Relaxed structures: LaCu3Pt2

A uniaxial stress strained LaCu3Pt2 along [1-100]. Positive strain is tensile. Indices refer to the conventional cell of the ordered crystal (P6/mmm). The atoms and the rest of the lattice relaxed, so that the only stress is the imposed one.

LaCu3Pt2 (P6/mmm), -1.6% uniaxial strain along [1-100], relaxed in r2SCAN (VASP):
{"group": "Cmmm", "cell": {"a": 5.287, "b": 8.939, "c": 4.256}, "sites": [["Cu", "2c", 0, 0.5, 0.5], ["Cu", "4f", 0.25, 0.25, 0.5], ["La", "2a", 0, 0, 0], ["Pt", "4i", 0, 0.3331, 0]]}

LaCu3Pt2 (P6/mmm), -1.6% uniaxial strain along [1-100], relaxed in PBEsol (VASP):
{"group": "Cmmm", "cell": {"a": 5.232, "b": 8.853, "c": 4.232}, "sites": [["Cu", "2c", 0, 0.5, 0.5], ["Cu", "4f", 0.25, 0.25, 0.5], ["La", "2a", 0, 0, 0], ["Pt", "4i", 0, 0.3331, 0]]}

LaCu3Pt2 (P6/mmm), -0.8% uniaxial strain along [1-100], relaxed in r2SCAN (VASP):
{"group": "Cmmm", "cell": {"a": 5.265, "b": 9.011, "c": 4.25}, "sites": [["Cu", "2c", 0, 0.5, 0.5], ["Cu", "4f", 0.25, 0.25, 0.5], ["La", "2a", 0, 0, 0], ["Pt", "4i", 0, 0.3332, 0]]}

LaCu3Pt2 (P6/mmm), -0.8% uniaxial strain along [1-100], relaxed in PBEsol (VASP):
{"group": "Cmmm", "cell": {"a": 5.213, "b": 8.925, "c": 4.226}, "sites": [["Cu", "2c", 0, 0.5, 0.5], ["Cu", "4f", 0.25, 0.25, 0.5], ["La", "2a", 0, 0, 0], ["Pt", "4i", 0, 0.3332, 0]]}

LaCu3Pt2 (P6/mmm), +0.8% uniaxial strain along [1-100], relaxed in r2SCAN (VASP):
{"group": "Cmmm", "cell": {"a": 5.226, "b": 9.157, "c": 4.237}, "sites": [["Cu", "2c", 0, 0.5, 0.5], ["Cu", "4f", 0.25, 0.25, 0.5], ["La", "2a", 0, 0, 0], ["Pt", "4i", 0, 0.3335, 0]]}

LaCu3Pt2 (P6/mmm), +0.8% uniaxial strain along [1-100], relaxed in PBEsol (VASP):
{"group": "Cmmm", "cell": {"a": 5.177, "b": 9.069, "c": 4.212}, "sites": [["Cu", "2c", 0, 0.5, 0.5], ["Cu", "4f", 0.25, 0.25, 0.5], ["La", "2a", 0, 0, 0], ["Pt", "4i", 0, 0.3335, 0]]}

LaCu3Pt2 (P6/mmm), +1.6% uniaxial strain along [1-100], relaxed in r2SCAN (VASP):
{"group": "Cmmm", "cell": {"a": 5.208, "b": 9.229, "c": 4.23}, "sites": [["Cu", "2c", 0, 0.5, 0.5], ["Cu", "4f", 0.25, 0.25, 0.5], ["La", "2a", 0, 0, 0], ["Pt", "4i", 0, 0.3337, 0]]}

LaCu3Pt2 (P6/mmm), +1.6% uniaxial strain along [1-100], relaxed in PBEsol (VASP):
{"group": "Cmmm", "cell": {"a": 5.16, "b": 9.141, "c": 4.205}, "sites": [["Cu", "2c", 0, 0.5, 0.5], ["Cu", "4f", 0.25, 0.25, 0.5], ["La", "2a", 0, 0, 0], ["Pt", "4i", 0, 0.3336, 0]]}

LaCu3Pt2 (P6/mmm), +1.6% uniaxial strain along [1-100], other dimensions held, relaxed in r2SCAN (VASP):
{"group": "Cmmm", "cell": {"a": 5.245, "b": 9.229, "c": 4.244}, "sites": [["Cu", "2c", 0, 0.5, 0.5], ["Cu", "4f", 0.25, 0.25, 0.5], ["La", "2a", 0, 0, 0], ["Pt", "4i", 0, 0.3336, 0]]}

LaCu3Pt2 (P6/mmm), +1.6% uniaxial strain along [1-100], other dimensions held, relaxed in PBEsol (VASP):
{"group": "Cmmm", "cell": {"a": 5.194, "b": 9.141, "c": 4.219}, "sites": [["Cu", "2c", 0, 0.5, 0.5], ["Cu", "4f", 0.25, 0.25, 0.5], ["La", "2a", 0, 0, 0], ["Pt", "4i", 0, 0.3335, 0]]}
